Relaxed structures: Eu5Bi3

In Eu5Bi3, one Eu atom in 20 (8-fold site) was replaced by K or Sc. All runs used one cell of 32 atoms, in which the atoms and the lattice relaxed.

Eu5Bi3 (P63/mcm), spin-polarized, relaxed in PBEsol:
{"group": "P6_3/mcm", "cell": {"a": 9.418, "c": 6.889}, "sites": [["Bi", "6g", 0, 0.3878, 0.75], ["Eu", "4d", "1/3", "2/3", 0], ["Eu", "6g", 0, 0.2543, 0.25]]}

Eu5Bi3 (P63/mcm), spin-polarized, relaxed in r2SCAN:
{"group": "P6_3/mcm", "cell": {"a": 9.557, "c": 7.169}, "sites": [["Bi", "6g", 0, 0.3884, 0.75], ["Eu", "4d", "1/3", "2/3", 0], ["Eu", "6g", 0, 0.2529, 0.25]]}

K substituting for Eu (8-fold site) in Eu5Bi3 (P63/mcm), 1 in 20, spin-polarized, relaxed in PBEsol:
{"group": "P312", "cell": {"a": 9.449, "c": 13.855}, "sites": [["Bi", "6l", 0.0015, 0.3882, 0.376], ["Bi", "6l", 0.3882, 0.007, 0.8708], ["Eu", "1d", "1/3", "2/3", 0.5], ["Eu", "1e", "2/3", "1/3", 0], ["Eu", "1f", "2/3", "1/3", 0.5], ["Eu", "2h", "1/3", "2/3", 0.2498], ["Eu", "2i", "2/3", "1/3", 0.2525], ["Eu", "6l", 0.0024, 0.2602, 0.1244], ["Eu", "6l", 0.2555, 0.0009, 0.6252], ["K", "1c", "1/3", "2/3", 0]]}

K substituting for Eu (8-fold site) in Eu5Bi3 (P63/mcm), 1 in 20, spin-polarized, relaxed in r2SCAN:
{"group": "P312", "cell": {"a": 9.588, "c": 14.386}, "sites": [["Bi", "6l", 0.0015, 0.3888, 0.3759], ["Bi", "6l", 0.3885, 0.0072, 0.871], ["Eu", "1d", "1/3", "2/3", 0.5], ["Eu", "1e", "2/3", "1/3", 0], ["Eu", "1f", "2/3", "1/3", 0.5], ["Eu", "2h", "1/3", "2/3", 0.2484], ["Eu", "2i", "2/3", "1/3", 0.2516], ["Eu", "6l", 0.0026, 0.2594, 0.1234], ["Eu", "6l", 0.2545, 0.0009, 0.6262], ["K", "1c", "1/3", "2/3", 0]]}

Sc substituting for Eu (8-fold site) in Eu5Bi3 (P63/mcm), 1 in 20, spin-polarized, relaxed in PBEsol:
{"group": "P312", "cell": {"a": 9.37, "c": 13.654}, "sites": [["Bi", "6l", 0.0095, 0.3949, 0.8813], ["Bi", "6l", 0.3891, 0.0008, 0.3733], ["Eu", "1d", "1/3", "2/3", 0.5], ["Eu", "1e", "2/3", "1/3", 0], ["Eu", "1f", "2/3", "1/3", 0.5], ["Eu", "2h", "1/3", "2/3", 0.2469], ["Eu", "2i", "2/3", "1/3", 0.2464], ["Eu", "6l", 0.0008, 0.2536, 0.6259], ["Eu", "6l", 0.2542, 0.0027, 0.1235], ["Sc", "1c", "1/3", "2/3", 0]]}

Sc substituting for Eu (8-fold site) in Eu5Bi3 (P63/mcm), 1 in 20, spin-polarized, relaxed in r2SCAN:
{"group": "P312", "cell": {"a": 9.516, "c": 14.141}, "sites": [["Bi", "6l", 0.0091, 0.3937, 0.8818], ["Bi", "6l", 0.3894, 0.0009, 0.3729], ["Eu", "1d", "1/3", "2/3", 0.5], ["Eu", "1e", "2/3", "1/3", 0], ["Eu", "1f", "2/3", "1/3", 0.5], ["Eu", "2h", "1/3", "2/3", 0.2448], ["Eu", "2i", "2/3", "1/3", 0.246], ["Eu", "6l", 0.0009, 0.2527, 0.6263], ["Eu", "6l", 0.2547, 0.002, 0.1224], ["Sc", "1c", "1/3", "2/3", 0]]}
